Relaxed structures from a DFT study of Ru on Ti's site in TiO2 (I41/amd)

They can include metastable forms and reference structures, such as a clean host or a free molecule. Learned potentials proposed many of the starting structures, and made any amorphous part.

A periodic cell (O48RuTi23, charge +1, net moment 3 μB), relaxed in HSE06:
72
Lattice="0 0 9.58 -7.5551 7.5551 0 -9.4438 -1.8888 4.79" pbc="T T T"
Ti -3.804 2.837 1.158
Ti -7.554 6.587 1.235
O -5.672 2.841 1.611
O -9.448 6.611 1.623
O -7.553 2.819 3.176
O -3.766 2.833 3.153
O -11.331 6.602 3.175
O -7.558 6.589 3.182
Ti -5.663 -0.953 3.592
Ti -5.677 2.841 3.593
Ti -9.448 2.881 3.576
Ti -9.452 6.621 3.594
O -5.644 0.947 4.003
O -1.877 0.943 4.008
O -13.215 4.72 4.005
O -9.443 4.709 4.032
O -5.659 4.721 4.009
O -9.441 0.943 4.055
O -9.446 -0.946 5.613
O -5.668 -0.946 5.563
O -13.229 2.836 5.563
O -9.448 2.834 5.616
O -5.665 2.836 5.563
O -9.448 6.615 5.575
Ru -9.445 0.946 5.985
Ti -5.643 0.942 5.95
Ti -1.888 0.946 5.988
Ti -13.222 4.722 5.986
Ti -9.447 4.749 6.026
Ti -5.671 4.719 5.989
O -11.334 0.946 6.36
O -7.555 0.948 6.363
O -3.775 0.947 6.401
O -15.109 4.722 6.413
O -11.336 4.731 6.413
O -7.554 4.734 6.415
O -9.443 0.942 7.918
O -5.675 0.935 7.944
O -1.887 0.944 7.965
O -13.219 4.715 7.969
O -9.438 4.73 7.973
O -5.664 4.718 7.967
Ti -11.381 0.95 8.399
Ti -7.506 0.934 8.399
Ti -3.766 0.934 8.382
Ti -15.102 4.718 8.383
Ti -11.34 4.723 8.385
Ti -7.546 4.708 8.385
O -7.556 -0.944 8.797
O -11.319 2.828 8.798
O -7.553 2.831 8.799
O -3.786 2.828 8.792
O -11.329 6.608 8.797
O -7.546 6.62 8.82
O -11.341 0.946 10.344
O -7.561 0.944 10.343
O -3.791 0.943 10.352
O -15.114 4.724 10.361
O -11.341 4.723 10.361
O -7.561 4.719 10.365
Ti -7.543 -0.957 10.778
Ti -11.344 2.846 10.777
Ti -7.555 2.832 10.776
Ti -11.33 6.616 10.776
O -9.444 -0.941 11.212
O -5.669 -0.941 11.195
O -13.222 2.842 11.195
O -9.446 2.843 11.213
O -7.555 -0.943 12.757
O -11.328 2.819 12.755
Ti -9.436 -0.994 13.157
Ti -13.222 2.84 13.17

A periodic cell (O48RuTi23, net moment 2 μB), relaxed in HSE06:
72
Lattice="0 0 9.58 -7.5551 7.5551 0 -9.4438 -1.8888 4.79" pbc="T T T"
Ti -3.781 2.837 1.18
Ti -7.557 6.612 1.214
O -5.68 2.838 1.62
O -9.457 6.601 1.62
O -7.556 2.826 3.18
O -3.786 2.836 3.182
O -11.335 6.615 3.174
O -7.557 6.608 3.173
Ti -5.663 -0.95 3.595
Ti -5.68 2.839 3.596
Ti -9.445 2.875 3.597
Ti -9.448 6.624 3.591
O -9.441 0.941 4.048
O -5.663 0.946 4.013
O -1.885 0.946 4.005
O -13.215 4.718 4.004
O -9.446 4.729 4.003
O -5.671 4.724 4.009
O -9.444 -0.996 5.58
O -5.659 -0.949 5.562
O -13.237 2.841 5.561
O -5.656 2.846 5.566
O -9.447 2.89 5.582
O -9.447 6.624 5.565
Ru -9.45 0.95 5.983
Ti -5.67 0.945 5.972
Ti -1.892 0.947 5.989
Ti -13.223 4.724 5.986
Ti -9.447 4.726 6.004
Ti -5.669 4.725 5.988
O -11.389 0.942 6.395
O -7.507 0.949 6.395
O -3.771 0.951 6.411
O -15.105 4.711 6.415
O -11.342 4.741 6.414
O -7.547 4.745 6.412
O -9.44 0.941 7.923
O -5.652 0.933 7.972
O -1.88 0.938 7.97
O -13.218 4.715 7.97
O -9.437 4.711 7.964
O -5.659 4.705 7.965
Ti -11.377 0.947 8.379
Ti -7.506 0.932 8.379
Ti -3.76 0.932 8.385
Ti -15.105 4.718 8.381
Ti -11.333 4.719 8.382
Ti -7.546 4.702 8.383
O -7.551 -0.948 8.795
O -11.324 2.83 8.796
O -7.545 2.824 8.795
O -3.768 2.827 8.803
O -11.315 6.603 8.798
O -7.543 6.598 8.793
O -11.339 0.949 10.346
O -7.563 0.945 10.346
O -3.801 0.935 10.356
O -15.112 4.73 10.36
O -11.343 4.72 10.359
O -7.564 4.714 10.356
Ti -7.554 -0.946 10.778
Ti -11.337 2.838 10.778
Ti -7.555 2.835 10.776
Ti -11.335 6.613 10.777
O -9.445 -0.938 11.208
O -5.675 -0.944 11.197
O -13.22 2.845 11.196
O -9.449 2.84 11.21
O -7.551 -0.947 12.758
O -11.329 2.823 12.757
Ti -9.434 -0.993 13.175
Ti -13.218 2.834 13.171

A periodic cell (O48RuTi23, charge -1, net moment 1 μB), relaxed in HSE06:
72
Lattice="0 0 9.58 -7.5551 7.5551 0 -9.4438 -1.8888 4.79" pbc="T T T"
Ti -3.779 2.834 1.186
Ti -7.559 6.628 1.195
O -5.695 2.837 1.626
O -9.456 6.6 1.617
O -7.566 2.841 3.182
O -3.81 2.838 3.197
O -11.337 6.611 3.174
O -7.558 6.617 3.173
Ti -5.664 -0.946 3.593
Ti -9.446 2.814 3.6
Ti -5.681 2.84 3.595
Ti -9.445 6.605 3.596
O -9.444 0.943 3.963
O -5.672 0.946 4.009
O -1.899 0.946 4.001
O -13.217 4.721 4.004
O -9.451 4.728 4.003
O -5.678 4.733 4.01
O -9.443 -0.999 5.583
O -5.649 -0.955 5.559
O -13.248 2.843 5.559
O -9.445 2.888 5.584
O -5.65 2.851 5.567
O -9.437 6.623 5.561
Ru -9.445 0.945 6.031
Ti -5.666 0.948 5.978
Ti -1.89 0.943 5.986
Ti -13.222 4.723 5.986
Ti -9.443 4.705 5.986
Ti -5.67 4.726 5.987
O -11.44 0.942 6.409
O -7.448 0.95 6.409
O -3.75 0.945 6.416
O -15.102 4.718 6.413
O -11.34 4.734 6.412
O -7.543 4.743 6.408
O -9.443 0.944 8.004
O -5.634 0.932 7.988
O -1.878 0.929 7.97
O -13.22 4.718 7.969
O -9.44 4.703 7.963
O -5.662 4.711 7.964
Ti -11.361 0.939 8.363
Ti -7.522 0.943 8.365
Ti -3.761 0.934 8.385
Ti -15.11 4.726 8.378
Ti -11.331 4.713 8.38
Ti -7.551 4.723 8.385
O -7.542 -0.945 8.793
O -11.336 2.832 8.794
O -7.536 2.831 8.793
O -3.763 2.831 8.799
O -11.309 6.599 8.799
O -7.543 6.604 8.793
O -11.346 0.946 10.354
O -7.552 0.942 10.355
O -3.804 0.927 10.357
O -15.111 4.731 10.357
O -11.341 4.714 10.356
O -7.569 4.71 10.351
Ti -7.553 -0.938 10.776
Ti -11.334 2.826 10.776
Ti -7.554 2.836 10.774
Ti -11.331 6.609 10.776
O -9.436 -0.931 11.201
O -5.667 -0.948 11.193
O -13.221 2.847 11.194
O -9.452 2.827 11.201
O -7.546 -0.954 12.754
O -11.342 2.833 12.754
Ti -9.437 -0.932 13.178
Ti -13.22 2.833 13.172

A periodic cell (O48RuTi23, charge -2), relaxed in HSE06:
72
Lattice="0 0 9.58 -7.5551 7.5551 0 -9.4438 -1.8888 4.79" pbc="T T T"
Ti -3.816 2.833 1.199
Ti -7.564 6.611 1.206
O -5.723 2.855 1.618
O -9.467 6.589 1.614
O -7.582 2.822 3.186
O -3.84 2.847 3.164
O -11.342 6.609 3.175
O -7.561 6.6 3.175
Ti -5.673 -0.942 3.591
Ti -5.672 2.837 3.593
Ti -9.455 6.609 3.597
Ti -9.44 2.801 3.658
O -5.652 0.947 4.001
O -1.895 0.956 3.959
O -13.216 4.722 4.004
O -9.461 4.728 4
O -5.684 4.734 4.013
O -9.445 0.94 4.071
O -9.415 6.65 5.542
O -9.447 -1.05 5.621
O -5.654 -0.956 5.556
O -13.245 2.845 5.557
O -9.445 2.939 5.623
O -5.63 2.856 5.569
Ti -5.63 0.953 5.989
Ti -1.867 0.981 5.97
Ti -13.223 4.724 5.984
Ti -9.44 4.726 5.997
Ti -5.664 4.739 5.984
Ru -9.446 0.946 6.134
O -11.46 0.938 6.345
O -7.43 0.956 6.349
O -3.722 0.931 6.403
O -15.099 4.696 6.412
O -11.344 4.755 6.413
O -7.533 4.753 6.406
O -5.604 0.92 7.954
O -1.864 0.948 7.969
O -13.222 4.722 7.971
O -9.438 4.717 7.967
O -5.657 4.717 7.964
Ti -11.282 0.931 8.252
Ti -7.599 0.94 8.26
O -9.44 0.964 8.258
Ti -3.77 0.935 8.381
Ti -15.111 4.731 8.38
Ti -11.33 4.701 8.383
Ti -7.542 4.709 8.387
O -7.55 -0.943 8.764
O -11.341 2.835 8.767
O -7.527 2.824 8.76
O -3.785 2.831 8.789
O -11.303 6.6 8.805
O -7.532 6.605 8.789
O -11.389 0.949 10.341
O -7.502 0.938 10.346
O -15.116 4.742 10.347
O -11.333 4.702 10.35
O -7.595 4.681 10.334
O -3.824 0.924 10.357
Ti -7.56 -0.9 10.763
Ti -11.326 2.794 10.761
Ti -7.578 2.803 10.762
Ti -11.336 6.6 10.77
O -5.67 -0.969 11.195
O -9.428 -0.889 11.203
O -9.46 2.781 11.205
O -13.217 2.864 11.197
O -7.55 -0.932 12.757
O -11.337 2.811 12.758
Ti -9.443 -0.932 13.228
Ti -13.207 2.827 13.17

A periodic cell (O48RuTi23, charge +4), relaxed in DD-RSH-CAM:
72
Lattice="0 0 9.58 -7.5551 7.5551 0 -9.4438 -1.8888 4.79" pbc="T T T"
Ti -3.979 2.854 1.147
Ti -7.535 6.411 1.248
O -5.708 2.831 1.597
O -9.418 6.654 1.629
O -3.738 2.837 3.087
O -7.559 2.793 3.158
O -7.552 6.544 3.176
O -11.309 6.594 3.163
Ti -9.48 2.92 3.497
Ti -5.64 -0.961 3.595
Ti -5.713 2.825 3.627
Ti -9.439 6.654 3.56
O -5.602 0.942 4.007
O -1.84 0.949 4.025
O -13.216 4.721 4.026
O -5.65 4.699 4.023
O -9.44 0.944 4.067
O -9.446 4.682 4.096
O -5.682 -0.932 5.565
O -9.45 -0.759 5.555
O -9.441 2.649 5.558
O -13.213 2.822 5.566
O -5.712 2.807 5.556
O -9.448 6.652 5.586
Ti -5.465 0.923 5.938
Ru -9.446 0.946 5.988
Ti -1.83 1 5.989
Ti -13.221 4.721 5.988
Ti -5.682 4.704 5.987
Ti -9.465 4.922 6.038
O -7.746 0.934 6.419
O -11.146 0.954 6.419
O -3.737 0.959 6.386
O -15.122 4.74 6.409
O -11.322 4.711 6.409
O -7.581 4.691 6.419
O -9.444 0.94 7.91
O -5.704 0.932 7.877
O -1.883 0.966 7.948
O -13.22 4.717 7.946
O -5.687 4.732 7.954
O -9.445 4.779 7.967
Ti -7.561 4.679 8.35
Ti -3.733 0.953 8.416
Ti -15.095 4.693 8.38
Ti -11.348 4.75 8.381
Ti -7.466 0.906 8.481
Ti -11.422 0.981 8.481
O -7.553 -0.958 8.815
O -11.324 2.844 8.817
O -7.586 2.827 8.815
O -3.833 2.833 8.796
O -11.343 6.631 8.812
O -7.545 6.648 8.885
O -3.744 0.97 10.346
O -7.547 0.926 10.354
O -11.353 0.961 10.354
O -15.115 4.703 10.353
O -11.338 4.742 10.354
O -7.563 4.682 10.377
Ti -7.483 -1.019 10.778
Ti -7.611 2.775 10.775
Ti -11.403 2.906 10.777
Ti -11.316 6.627 10.778
O -9.426 -0.953 11.201
O -5.648 -0.94 11.203
O -13.241 2.838 11.202
O -9.461 2.853 11.203
O -7.542 -0.949 12.74
O -11.342 2.826 12.74
Ti -9.408 -1.033 13.077
Ti -13.247 2.85 13.174

A periodic cell (O48RuTi23, charge +1, net moment 3 μB), relaxed in DD-RSH-CAM:
72
Lattice="0 0 9.58 -7.5551 7.5551 0 -9.4438 -1.8888 4.79" pbc="T T T"
Ti -3.804 2.837 1.158
Ti -7.554 6.587 1.235
O -5.671 2.84 1.621
O -9.447 6.61 1.634
O -3.764 2.835 3.143
O -7.554 2.825 3.166
O -11.332 6.603 3.165
O -7.558 6.591 3.173
Ti -5.663 -0.953 3.592
Ti -5.675 2.842 3.593
Ti -9.448 2.88 3.579
Ti -9.452 6.62 3.594
O -5.647 0.947 4.012
O -1.882 0.944 4.018
O -13.216 4.72 4.015
O -9.445 4.708 4.042
O -5.66 4.721 4.019
O -9.442 0.943 4.063
O -9.446 -0.942 5.603
O -5.667 -0.945 5.553
O -13.228 2.835 5.553
O -9.448 2.83 5.607
O -5.664 2.836 5.553
O -9.449 6.614 5.565
Ti -5.643 0.942 5.95
Ru -9.445 0.945 5.984
Ti -1.89 0.944 5.987
Ti -13.222 4.722 5.986
Ti -9.447 4.748 6.026
Ti -5.671 4.719 5.988
O -11.33 0.946 6.37
O -7.559 0.948 6.373
O -3.776 0.945 6.412
O -15.11 4.721 6.423
O -11.336 4.73 6.423
O -7.555 4.731 6.425
O -9.442 0.942 7.909
O -5.676 0.935 7.934
O -1.887 0.941 7.955
O -13.219 4.716 7.958
O -9.438 4.73 7.963
O -5.664 4.72 7.956
Ti -11.381 0.949 8.398
Ti -7.505 0.935 8.398
Ti -3.767 0.933 8.383
Ti -15.101 4.718 8.384
Ti -11.339 4.722 8.386
Ti -7.545 4.709 8.385
O -7.553 -0.942 8.807
O -11.324 2.827 8.808
O -7.55 2.831 8.81
O -3.786 2.827 8.802
O -11.33 6.608 8.807
O -7.547 6.622 8.83
O -11.343 0.945 10.333
O -7.556 0.945 10.333
O -3.789 0.944 10.342
O -15.112 4.724 10.351
O -11.34 4.722 10.351
O -7.558 4.72 10.355
Ti -7.544 -0.957 10.777
Ti -11.344 2.846 10.777
Ti -7.554 2.834 10.776
Ti -11.33 6.616 10.776
O -9.445 -0.945 11.223
O -5.669 -0.943 11.205
O -13.222 2.841 11.205
O -9.446 2.844 11.224
O -7.557 -0.946 12.746
O -11.326 2.824 12.745
Ti -9.436 -0.995 13.158
Ti -13.222 2.84 13.17

A periodic cell (O48RuTi23, net moment 2 μB), relaxed in DD-RSH-CAM:
72
Lattice="0 0 9.58 -7.5551 7.5551 0 -9.4438 -1.8888 4.79" pbc="T T T"
Ti -3.784 2.834 1.179
Ti -7.556 6.607 1.214
O -5.679 2.835 1.63
O -9.454 6.601 1.629
O -7.56 2.831 3.171
O -3.789 2.836 3.173
O -11.337 6.616 3.165
O -7.558 6.611 3.164
Ti -5.665 -0.949 3.593
Ti -5.681 2.84 3.595
Ti -9.448 2.878 3.596
Ti -9.45 6.625 3.591
O -5.666 0.947 4.021
O -1.889 0.95 4.015
O -13.217 4.721 4.016
O -9.446 4.732 4.012
O -5.672 4.726 4.02
O -9.442 0.944 4.058
O -9.445 -1.003 5.567
O -5.659 -0.951 5.552
O -13.236 2.839 5.553
O -5.656 2.844 5.556
O -9.448 2.891 5.568
O -9.445 6.623 5.555
Ru -9.445 0.945 5.989
Ti -5.662 0.945 5.971
Ti -1.889 0.945 5.989
Ti -13.221 4.722 5.988
Ti -9.444 4.727 6.004
Ti -5.666 4.723 5.988
O -11.392 0.945 6.408
O -7.496 0.949 6.408
O -3.766 0.95 6.42
O -15.104 4.712 6.424
O -11.339 4.739 6.423
O -7.545 4.74 6.419
O -9.443 0.942 7.919
O -5.654 0.933 7.963
O -1.882 0.936 7.96
O -13.22 4.717 7.96
O -9.44 4.712 7.954
O -5.661 4.707 7.955
Ti -11.378 0.949 8.379
Ti -7.509 0.935 8.378
Ti -3.762 0.934 8.384
Ti -15.106 4.72 8.381
Ti -11.336 4.72 8.382
Ti -7.548 4.705 8.381
O -7.55 -0.945 8.806
O -11.329 2.832 8.807
O -7.545 2.826 8.805
O -3.768 2.829 8.811
O -11.318 6.605 8.809
O -7.545 6.598 8.802
O -11.338 0.947 10.34
O -7.56 0.942 10.339
O -3.797 0.934 10.345
O -15.11 4.727 10.35
O -11.341 4.718 10.349
O -7.562 4.71 10.344
Ti -7.552 -0.948 10.778
Ti -11.334 2.836 10.778
Ti -7.554 2.833 10.776
Ti -11.334 6.611 10.778
O -9.442 -0.94 11.216
O -5.672 -0.945 11.205
O -13.217 2.842 11.206
O -9.446 2.838 11.216
O -7.554 -0.949 12.748
O -11.332 2.828 12.748
Ti -9.437 -0.992 13.176
Ti -13.221 2.836 13.172

A periodic cell (O48RuTi23, charge -1, net moment 1 μB), relaxed in DD-RSH-CAM:
72
Lattice="0 0 9.58 -7.5551 7.5551 0 -9.4438 -1.8888 4.79" pbc="T T T"
Ti -3.783 2.834 1.191
Ti -7.559 6.624 1.191
O -5.695 2.835 1.637
O -9.455 6.602 1.625
O -7.567 2.84 3.173
O -3.815 2.839 3.192
O -11.337 6.614 3.164
O -7.558 6.62 3.161
Ti -5.664 -0.946 3.593
Ti -9.447 2.815 3.598
Ti -5.681 2.839 3.597
Ti -9.445 6.609 3.595
O -9.445 0.944 3.956
O -5.674 0.945 4.022
O -1.899 0.949 4.013
O -13.218 4.721 4.014
O -9.45 4.734 4.008
O -5.681 4.733 4.021
O -5.649 -0.956 5.55
O -9.438 6.624 5.55
O -9.443 -1.008 5.563
O -13.246 2.843 5.551
O -5.652 2.849 5.559
O -9.445 2.897 5.563
Ru -9.445 0.945 6.027
Ti -5.661 0.947 5.983
Ti -1.889 0.944 5.986
Ti -13.222 4.722 5.986
Ti -9.443 4.709 5.982
Ti -5.669 4.726 5.987
O -11.45 0.944 6.428
O -7.438 0.948 6.429
O -3.748 0.946 6.427
O -15.102 4.718 6.421
O -11.339 4.732 6.42
O -7.544 4.739 6.416
O -9.443 0.943 7.999
O -5.631 0.933 7.982
O -1.878 0.931 7.96
O -13.221 4.718 7.959
O -9.441 4.703 7.951
O -5.663 4.71 7.954
Ti -11.359 0.941 8.364
Ti -7.525 0.942 8.367
Ti -3.761 0.936 8.386
Ti -15.11 4.725 8.378
Ti -11.33 4.715 8.38
Ti -7.552 4.721 8.384
O -7.542 -0.947 8.805
O -11.338 2.834 8.805
O -7.538 2.829 8.805
O -3.762 2.832 8.812
O -11.309 6.6 8.81
O -7.544 6.599 8.798
O -11.344 0.947 10.348
O -7.551 0.941 10.349
O -3.8 0.928 10.348
O -15.11 4.729 10.347
O -11.34 4.715 10.347
O -7.567 4.707 10.34
Ti -7.553 -0.939 10.777
Ti -11.334 2.828 10.777
Ti -7.555 2.834 10.776
Ti -11.331 6.609 10.776
O -9.435 -0.935 11.207
O -5.666 -0.948 11.203
O -13.221 2.844 11.204
O -9.452 2.83 11.207
O -7.545 -0.953 12.745
O -11.343 2.834 12.744
Ti -9.437 -0.932 13.177
Ti -13.221 2.833 13.172

A periodic cell (O48RuTi23, charge +3, net moment 1 μB), relaxed in HSE06:
72
Lattice="0 0 9.58 -7.5551 7.5551 0 -9.4438 -1.8888 4.79" pbc="T T T"
Ti -3.847 2.845 1.136
Ti -7.54 6.462 1.227
O -5.677 2.839 1.596
O -9.426 6.649 1.617
O -7.555 2.78 3.168
O -3.787 2.831 3.16
O -7.556 6.546 3.182
O -11.312 6.581 3.166
Ti -9.477 2.873 3.484
Ti -5.639 -0.965 3.589
Ti -5.714 2.839 3.611
Ti -9.439 6.633 3.563
O -5.617 0.938 4.008
O -1.85 0.941 4.007
O -13.216 4.72 4
O -5.659 4.714 4.006
O -9.441 0.954 4.081
O -9.442 4.66 4.079
O -5.653 -0.95 5.565
O -13.24 2.836 5.563
O -5.7 2.826 5.562
O -9.456 6.638 5.586
O -9.454 -0.773 5.667
O -9.438 2.663 5.685
Ti -5.587 0.925 5.927
Ti -1.885 1.01 5.989
Ti -13.22 4.719 5.986
Ti -5.68 4.71 5.979
Ti -9.458 4.888 6.018
Ru -9.441 0.954 6.078
O -11.317 0.945 6.395
O -7.574 0.92 6.393
O -3.768 0.951 6.39
O -11.319 4.679 6.396
O -7.577 4.69 6.405
O -15.12 4.767 6.399
O -9.443 0.931 7.915
O -5.657 0.937 7.95
O -1.883 0.984 7.961
O -13.22 4.715 7.954
O -5.686 4.743 7.958
O -9.44 4.784 7.975
Ti -7.415 0.918 8.421
Ti -3.732 0.933 8.395
Ti -11.474 0.959 8.417
Ti -15.103 4.71 8.376
Ti -11.342 4.725 8.375
Ti -7.563 4.696 8.36
O -7.564 -0.944 8.796
O -11.307 2.827 8.793
O -7.575 2.834 8.796
O -3.81 2.836 8.797
O -11.327 6.615 8.792
O -7.546 6.675 8.869
O -7.54 0.937 10.353
O -3.766 0.948 10.352
O -11.364 0.954 10.354
O -15.129 4.72 10.357
O -11.338 4.725 10.351
O -7.555 4.706 10.373
Ti -7.51 -0.991 10.773
Ti -7.54 2.772 10.771
Ti -11.385 2.876 10.768
Ti -11.324 6.621 10.765
O -9.436 -0.938 11.207
O -5.655 -0.946 11.188
O -13.237 2.842 11.184
O -9.451 2.852 11.201
O -11.345 2.805 12.748
O -7.545 -0.923 12.755
Ti -9.41 -0.975 13.091
Ti -13.251 2.85 13.168

A periodic cell (O48RuTi23, charge +2, net moment 2 μB), relaxed in HSE06:
72
Lattice="0 0 9.58 -7.5551 7.5551 0 -9.4438 -1.8888 4.79" pbc="T T T"
Ti -3.823 2.841 1.164
Ti -7.557 6.574 1.243
O -5.66 2.848 1.606
O -9.45 6.617 1.624
O -3.743 2.833 3.141
O -7.547 2.815 3.174
O -11.329 6.582 3.175
O -7.56 6.569 3.181
Ti -5.67 -0.955 3.594
Ti -5.684 2.832 3.592
Ti -9.464 2.877 3.553
Ti -9.459 6.618 3.588
O -5.6 0.945 3.991
O -1.855 0.936 4.007
O -9.432 0.954 4.047
O -13.216 4.719 4.012
O -5.647 4.71 4.016
O -9.437 4.69 4.054
O -9.484 -0.904 5.623
O -5.695 -0.94 5.566
O -13.212 2.832 5.567
O -9.494 2.796 5.64
O -5.709 2.818 5.566
O -9.446 6.619 5.581
Ti -5.542 0.933 5.943
Ru -9.406 0.966 5.988
Ti -1.843 0.96 5.978
Ti -13.225 4.718 5.987
Ti -5.673 4.702 5.992
Ti -9.458 4.797 6.035
O -11.276 0.932 6.345
O -7.627 0.929 6.263
O -3.763 0.951 6.384
O -15.117 4.74 6.412
O -11.339 4.742 6.411
O -7.567 4.707 6.418
O -9.408 0.95 7.919
O -5.707 0.938 7.909
O -1.898 0.95 7.963
O -13.226 4.704 7.966
O -5.671 4.732 7.964
O -9.446 4.755 7.977
Ti -3.761 0.938 8.401
Ti -11.378 0.956 8.399
Ti -15.104 4.705 8.382
Ti -11.35 4.729 8.383
Ti -7.553 4.719 8.378
Ti -7.499 0.932 8.487
O -7.561 -0.956 8.806
O -11.307 2.831 8.791
O -7.563 2.849 8.805
O -3.806 2.83 8.791
O -11.351 6.613 8.8
O -7.547 6.64 8.833
O -11.334 0.947 10.334
O -3.779 0.944 10.347
O -7.54 0.946 10.35
O -15.127 4.713 10.373
O -11.345 4.72 10.362
O -7.562 4.727 10.379
Ti -7.525 -0.998 10.788
Ti -11.359 2.851 10.771
Ti -7.564 2.859 10.784
Ti -11.327 6.604 10.781
O -9.443 -0.93 11.212
O -5.67 -0.945 11.196
O -13.227 2.82 11.189
O -9.442 2.844 11.206
O -11.334 2.821 12.746
O -7.557 -0.942 12.759
Ti -9.444 -0.982 13.159
Ti -13.23 2.84 13.17

A periodic cell (O48RuTi23, charge -2), relaxed in HSE06:
72
Lattice="0 0 9.58 -7.5551 7.5551 0 -9.4438 -1.8888 4.79" pbc="T T T"
Ti -3.812 2.831 1.187
Ti -7.561 6.603 1.209
O -5.712 2.837 1.62
O -9.463 6.585 1.615
O -7.583 2.838 3.187
O -3.838 2.846 3.179
O -11.345 6.622 3.175
O -7.557 6.624 3.182
Ti -5.674 -0.942 3.591
Ti -5.661 2.841 3.595
Ti -9.453 6.603 3.597
Ti -9.435 2.795 3.66
O -9.447 0.939 3.946
O -5.675 0.945 4
O -1.903 0.968 3.984
O -13.217 4.722 4.005
O -5.687 4.738 4.012
O -9.455 4.761 4
O -9.448 -1.053 5.597
O -5.647 -0.956 5.558
O -13.251 2.845 5.558
O -9.445 2.945 5.599
O -5.639 2.852 5.565
O -9.434 6.651 5.552
Ru -9.447 0.948 6.041
Ti -5.634 0.951 5.976
Ti -1.87 0.969 5.982
Ti -13.222 4.723 5.987
Ti -9.439 4.735 5.998
Ti -5.664 4.736 5.985
O -11.458 0.946 6.379
O -7.432 0.948 6.381
O -3.733 0.946 6.409
O -15.098 4.706 6.414
O -11.344 4.748 6.415
O -7.536 4.756 6.406
O -5.604 0.925 7.969
O -1.861 0.929 7.971
O -13.221 4.718 7.971
O -9.442 4.7 7.972
O -5.655 4.699 7.963
O -9.44 0.95 8.141
Ti -11.293 0.932 8.291
Ti -7.587 0.947 8.294
Ti -3.781 0.934 8.386
Ti -15.114 4.734 8.382
Ti -11.329 4.704 8.383
Ti -7.546 4.72 8.385
O -7.537 -0.941 8.784
O -11.342 2.831 8.785
O -7.531 2.809 8.78
O -3.76 2.833 8.79
O -11.301 6.596 8.803
O -7.536 6.569 8.791
O -7.572 4.684 10.343
O -7.538 0.934 10.356
O -3.814 0.926 10.355
O -11.355 0.954 10.354
O -15.102 4.732 10.354
O -11.349 4.711 10.354
Ti -7.565 -0.915 10.776
Ti -11.32 2.806 10.775
Ti -7.576 2.813 10.773
Ti -11.334 6.599 10.774
O -5.668 -0.957 11.197
O -9.429 -0.932 11.199
O -9.458 2.826 11.201
O -13.218 2.854 11.198
O -7.554 -0.954 12.761
O -11.334 2.833 12.763
Ti -9.449 -0.926 13.233
Ti -13.211 2.829 13.17

A periodic cell (O48RuTi23, charge +3, net moment 1 μB), relaxed in DD-RSH-CAM:
72
Lattice="0 0 9.58 -7.5551 7.5551 0 -9.4438 -1.8888 4.79" pbc="T T T"
Ti -3.833 2.84 1.123
Ti -7.54 6.474 1.224
O -5.682 2.835 1.6
O -9.436 6.602 1.629
O -7.571 2.8 3.158
O -3.825 2.841 3.157
O -11.317 6.606 3.159
O -7.558 6.562 3.169
Ti -9.481 2.913 3.468
Ti -5.637 -0.966 3.587
Ti -5.734 2.846 3.607
Ti -9.437 6.654 3.555
O -5.645 0.941 4.016
O -1.846 0.969 3.993
O -13.221 4.72 4.005
O -5.675 4.721 4.013
O -9.44 0.98 4.143
O -9.451 4.674 4.086
O -5.646 -0.953 5.55
O -13.237 2.835 5.544
O -5.69 2.834 5.544
O -9.443 6.669 5.559
O -9.446 -0.917 5.678
O -9.445 2.803 5.813
Ti -5.601 0.926 5.917
Ru -9.44 0.843 6.015
Ti -1.891 1.017 5.989
Ti -13.226 4.715 5.983
Ti -5.675 4.717 5.975
Ti -9.458 4.924 6.038
O -7.549 0.932 6.422
O -11.339 0.954 6.419
O -3.76 0.952 6.396
O -15.112 4.719 6.412
O -11.314 4.687 6.404
O -7.58 4.693 6.41
O -5.619 0.935 7.949
O -13.217 4.722 7.941
O -5.684 4.723 7.943
O -9.443 0.883 7.967
O -1.867 0.98 7.952
O -9.439 4.805 7.974
Ti -7.348 0.917 8.415
Ti -3.708 0.928 8.394
Ti -11.538 0.966 8.406
Ti -15.105 4.71 8.372
Ti -11.341 4.731 8.376
Ti -7.564 4.687 8.359
O -7.572 -0.936 8.795
O -11.297 2.822 8.787
O -7.592 2.813 8.785
O -3.789 2.834 8.804
O -11.32 6.613 8.804
O -7.535 6.648 8.847
O -7.508 0.938 10.344
O -3.764 0.942 10.338
O -11.389 0.959 10.342
O -15.125 4.726 10.345
O -11.349 4.716 10.337
O -7.557 4.694 10.344
Ti -7.516 -0.982 10.774
Ti -7.529 2.78 10.761
Ti -11.39 2.869 10.763
Ti -11.332 6.613 10.767
O -5.66 -0.956 11.197
O -9.432 -0.924 11.228
O -13.238 2.847 11.19
O -9.456 2.851 11.209
O -7.549 -0.928 12.748
O -11.342 2.82 12.737
Ti -9.402 -1.005 13.107
Ti -13.254 2.854 13.166
